Relaxed structures: Zn2STe

A uniaxial stress strained Zn2STe along [001]. Positive strain is tensile. The atoms and the rest of the lattice relaxed, so that the only stress is the imposed one.

Zn2STe (P-4m2), relaxed in r2SCAN (VASP):
{"group": "P-4m2", "cell": {"a": 4.08, "c": 5.724}, "sites": [["S", "1c", 0.5, 0.5, 0.5], ["Te", "1a", 0, 0, 0], ["Zn", "2g", 0, 0.5, 0.2807]]}

Zn2STe (P-4m2), relaxed in LDA (VASP):
{"group": "P-4m2", "cell": {"a": 4.013, "c": 5.635}, "sites": [["S", "1c", 0.5, 0.5, 0.5], ["Te", "1a", 0, 0, 0], ["Zn", "2g", 0, 0.5, 0.2821]]}

Zn2STe (P-4m2), -1.6% uniaxial strain along [001], relaxed in r2SCAN (VASP):
{"group": "P-4m2", "cell": {"a": 4.102, "c": 5.634}, "sites": [["S", "1c", 0.5, 0.5, 0.5], ["Te", "1a", 0, 0, 0], ["Zn", "2g", 0, 0.5, 0.2819]]}

Zn2STe (P-4m2), -1.6% uniaxial strain along [001], relaxed in PBEsol (Quantum ESPRESSO):
{"group": "P-4m2", "cell": {"a": 4.074, "c": 5.596}, "sites": [["S", "1c", 0.5, 0.5, 0.5], ["Te", "1a", 0, 0, 0], ["Zn", "2g", 0, 0.5, 0.2832]]}

Zn2STe (P-4m2), -1.6% uniaxial strain along [001], relaxed in LDA (VASP):
{"group": "P-4m2", "cell": {"a": 4.036, "c": 5.545}, "sites": [["S", "1c", 0.5, 0.5, 0.5], ["Te", "1a", 0, 0, 0], ["Zn", "2g", 0, 0.5, 0.2826]]}

Zn2STe (P-4m2), -0.8% uniaxial strain along [001], relaxed in r2SCAN (VASP):
{"group": "P-4m2", "cell": {"a": 4.091, "c": 5.68}, "sites": [["S", "1c", 0.5, 0.5, 0.5], ["Te", "1a", 0, 0, 0], ["Zn", "2g", 0, 0.5, 0.2815]]}

Zn2STe (P-4m2), -0.8% uniaxial strain along [001], relaxed in PBEsol (Quantum ESPRESSO):
{"group": "P-4m2", "cell": {"a": 4.062, "c": 5.641}, "sites": [["S", "1c", 0.5, 0.5, 0.5], ["Te", "1a", 0, 0, 0], ["Zn", "2g", 0, 0.5, 0.2829]]}

Zn2STe (P-4m2), -0.8% uniaxial strain along [001], relaxed in LDA (VASP):
{"group": "P-4m2", "cell": {"a": 4.024, "c": 5.59}, "sites": [["S", "1c", 0.5, 0.5, 0.5], ["Te", "1a", 0, 0, 0], ["Zn", "2g", 0, 0.5, 0.2824]]}

Zn2STe (P-4m2), +0.8% uniaxial strain along [001], relaxed in r2SCAN (VASP):
{"group": "P-4m2", "cell": {"a": 4.069, "c": 5.772}, "sites": [["S", "1c", 0.5, 0.5, 0.5], ["Te", "1a", 0, 0, 0], ["Zn", "2g", 0, 0.5, 0.2802]]}

Zn2STe (P-4m2), +0.8% uniaxial strain along [001], relaxed in PBEsol (Quantum ESPRESSO):
{"group": "P-4m2", "cell": {"a": 4.039, "c": 5.732}, "sites": [["S", "1c", 0.5, 0.5, 0.5], ["Te", "1a", 0, 0, 0], ["Zn", "2g", 0, 0.5, 0.2823]]}

Zn2STe (P-4m2), +0.8% uniaxial strain along [001], relaxed in LDA (VASP):
{"group": "P-4m2", "cell": {"a": 4.001, "c": 5.681}, "sites": [["S", "1c", 0.5, 0.5, 0.5], ["Te", "1a", 0, 0, 0], ["Zn", "2g", 0, 0.5, 0.2818]]}

Zn2STe (P-4m2), +1.6% uniaxial strain along [001], relaxed in r2SCAN (VASP):
{"group": "P-4m2", "cell": {"a": 4.058, "c": 5.818}, "sites": [["S", "1c", 0.5, 0.5, 0.5], ["Te", "1a", 0, 0, 0], ["Zn", "2g", 0, 0.5, 0.2802]]}

Zn2STe (P-4m2), +1.6% uniaxial strain along [001], relaxed in PBEsol (Quantum ESPRESSO):
{"group": "P-4m2", "cell": {"a": 4.027, "c": 5.778}, "sites": [["S", "1c", 0.5, 0.5, 0.5], ["Te", "1a", 0, 0, 0], ["Zn", "2g", 0, 0.5, 0.282]]}

Zn2STe (P-4m2), +1.6% uniaxial strain along [001], relaxed in LDA (VASP):
{"group": "P-4m2", "cell": {"a": 3.99, "c": 5.726}, "sites": [["S", "1c", 0.5, 0.5, 0.5], ["Te", "1a", 0, 0, 0], ["Zn", "2g", 0, 0.5, 0.2815]]}

Zn2STe (P-4m2), +1.6% uniaxial strain along [001], other dimensions held, relaxed in r2SCAN (VASP):
{"group": "P-4m2", "cell": {"a": 4.08, "c": 5.818}, "sites": [["S", "1c", 0.5, 0.5, 0.5], ["Te", "1a", 0, 0, 0], ["Zn", "2g", 0, 0.5, 0.2801]]}

Zn2STe (P-4m2), +1.6% uniaxial strain along [001], other dimensions held, relaxed in PBEsol (Quantum ESPRESSO):
{"group": "P-4m2", "cell": {"a": 4.05, "c": 5.778}, "sites": [["S", "1c", 0.5, 0.5, 0.5], ["Te", "1a", 0, 0, 0], ["Zn", "2g", 0, 0.5, 0.2818]]}

Zn2STe (P-4m2), +1.6% uniaxial strain along [001], other dimensions held, relaxed in LDA (VASP):
{"group": "P-4m2", "cell": {"a": 4.012, "c": 5.726}, "sites": [["S", "1c", 0.5, 0.5, 0.5], ["Te", "1a", 0, 0, 0], ["Zn", "2g", 0, 0.5, 0.2813]]}
